ZnSi3 (P-6m2)

This crystal was built from ZnAl3 (P-6m2) by replacing Al by Si.

The geometry is from r2SCAN (our DFT code, 500 eV cutoff) under symmetry constraints. Values from the hybrid HSE06 (our DFT code) follow a separate relaxation.

Computing times, on virtual CPUs of a shared AMD EPYC server
Method | k-points | One run
r2SCAN (our DFT code) | 15×15×4 | 25 s on 1 CPU
r2SCAN (GPAW) | 15×15×4 | not given
SCAN (VASP) | 15×15×4 | not given
HSE06 (our DFT code) | 12×12×3 | 24 s on 2 CPUs
HISS (our DFT code) | 12×12×3 | 32 s on 2 CPUs
RPA@r2SCAN (VASP) | n/a | not given
One run is the wall time to compute the 4-atom cell from scratch, at fixed geometry with those k-points, plus any analysis of its bands, orbitals and charges, which differs between methods. The RPA's time for a cell covers about twenty starts of its program, on the primitive cell and several k-meshes, which count as one run.

A machine-learned potential finds that this structure, once disturbed, distorts and gains at least 133 meV per atom. r2SCAN: This metal's phonons change too much with the k-mesh or smearing to give. The plasma energy is the unscreened one, from the bands' slopes on the Fermi surface, which was sampled on a fine grid of its own, and not on the k-mesh. It is not the plasmon's energy, which is shifted by transitions between bands. Among metals that have been measured, Drude fits to optical data mostly come within 10% of such values for simple and noble metals. They are up to about 40% lower for transition metals and their compounds, and lower still for strongly correlated ones. The mean over directions is a root mean square. The product ρλ of resistivity and mean free path follows from the Fermi surface alone, which was sampled on a fine grid of its own, and not on the k-mesh. It assumes one mean free path λ for all electrons, and gives neither ρ nor λ by itself. The smaller it is, the less resistivity a thin film's or wire's surfaces add. As a guide to real films it is rough: among metals that have been measured, fits to resistivity against thickness match it for some, and are larger for most, at times tenfold. The mean over directions is a harmonic one. HSE06 tends to make a metal's bands too wide and its moments too large, so a GGA is often nearer to measurement.

Property | Method and value
Formation energy (eV/atom) | r2SCAN gives 0.557, HSE06 gives 0.517
Volume per atom (Å³) | r2SCAN gives 14.36, HSE06 gives 14.70
Drude plasma energy (mean over directions), in eV | r2SCAN gives 12.31
Resistivity times mean free path, ρλ (mean over directions), in 10⁻¹⁶ Ω m² | r2SCAN gives 5.10

It has no band gap in r2SCAN. It has none in HSE06 or HISS either. PBEsol in our DFT code disagrees on the formation energy, giving 0.322 eV/atom. The machine-learned potential PET-OMAD-S disagrees on the formation energy, giving 0.325 eV/atom.

At 0 K, r2SCAN finds it unstable, with imaginary vibration at the zone centre (down to 82i cm⁻¹). In r2SCAN it is unstable against its elements. The RPA's numerical error is about 5 meV per atom in a crystal with a clear gap and 15 in one without, or at times three times that, so it doesn't resolve smaller differences. In RPA@r2SCAN (VASP), at the r2SCAN geometry, this crystal's formation energy from the elements is 0.563 eV/atom.

The crystal is hexagonal (P-6m2). Its primitive cell in JSON:
{"lattice_angstrom": [[2.6084, 0.0, 0.0], [-1.3042, 2.2589, 0.0], [0.0, 0.0, 9.7506]], "species": ["Si", "Si", "Si", "Zn"], "fractional": [[0.0, 0.0, 0.5], [0.3333, 0.6667, 0.2636], [0.3333, 0.6667, 0.7364], [0.0, 0.0, 0.0]]}